Relaxed structures: GaSc2N3

The Sc and Ga atoms of GaSc2N3 were arranged in different patterns on the sites that they share. All patterns used one cell of 12 atoms with 6 of these sites, and the atoms and the lattice relaxed.

GaSc2N3 (Cmcm), Cmcm order with 67% unlike pairs, relaxed in r2SCAN (VASP):
{"group": "Cmcm", "cell": {"a": 3.565, "b": 18.921, "c": 4.513}, "sites": [["Ga", "4c", 0, 0.3876, 0.75], ["N", "4c", 0, 0.0592, 0.25], ["N", "4c", 0, 0.2821, 0.75], ["N", "4c", 0, 0.3885, 0.25], ["Sc", "4c", 0, 0.0562, 0.75], ["Sc", "4c", 0, 0.2792, 0.25]]}

GaSc2N3 (Cmcm), Cmcm order with 67% unlike pairs, relaxed in PBEsol (VASP):
{"group": "Cmcm", "cell": {"a": 3.546, "b": 18.836, "c": 4.485}, "sites": [["Ga", "4c", 0, 0.3875, 0.75], ["N", "4c", 0, 0.0587, 0.25], ["N", "4c", 0, 0.2817, 0.75], ["N", "4c", 0, 0.3885, 0.25], ["Sc", "4c", 0, 0.0562, 0.75], ["Sc", "4c", 0, 0.2792, 0.25]]}

GaSc2N3 (Cmcm), Cmcm order with 44% unlike pairs, relaxed in r2SCAN (VASP):
{"group": "Cmcm", "cell": {"a": 3.551, "b": 19.002, "c": 4.503}, "sites": [["Ga", "4c", 0, 0.4464, 0.25], ["N", "4c", 0, 0.1061, 0.75], ["N", "4c", 0, 0.2194, 0.25], ["N", "4c", 0, 0.4521, 0.75], ["Sc", "4c", 0, 0.1047, 0.25], ["Sc", "4c", 0, 0.2196, 0.75]]}

GaSc2N3 (Cmcm), Cmcm order with 44% unlike pairs, relaxed in PBEsol (VASP):
{"group": "Cmcm", "cell": {"a": 3.529, "b": 18.924, "c": 4.473}, "sites": [["Ga", "4c", 0, 0.4461, 0.25], ["N", "4c", 0, 0.1068, 0.75], ["N", "4c", 0, 0.2193, 0.25], ["N", "4c", 0, 0.4521, 0.75], ["Sc", "4c", 0, 0.105, 0.25], ["Sc", "4c", 0, 0.2197, 0.75]]}

GaSc2N3 (Cmcm), Cmcm order with 22% unlike pairs, unstable to distortion according to a learned potential, relaxed in r2SCAN (VASP):
{"group": "Cmcm", "cell": {"a": 3.541, "b": 19.003, "c": 4.499}, "sites": [["Ga", "4c", 0, 0.2781, 0.25], ["N", "4c", 0, 0.057, 0.25], ["N", "4c", 0, 0.2698, 0.75], ["N", "4c", 0, 0.3826, 0.25], ["Sc", "4c", 0, 0.0563, 0.75], ["Sc", "4c", 0, 0.381, 0.75]]}

GaSc2N3 (Cmcm), Cmcm order with 22% unlike pairs, unstable to distortion according to a learned potential, relaxed in PBEsol (VASP):
{"group": "Cmcm", "cell": {"a": 3.519, "b": 18.939, "c": 4.469}, "sites": [["Ga", "4c", 0, 0.2785, 0.25], ["N", "4c", 0, 0.057, 0.25], ["N", "4c", 0, 0.2701, 0.75], ["N", "4c", 0, 0.3832, 0.25], ["Sc", "4c", 0, 0.0559, 0.75], ["Sc", "4c", 0, 0.3812, 0.75]]}
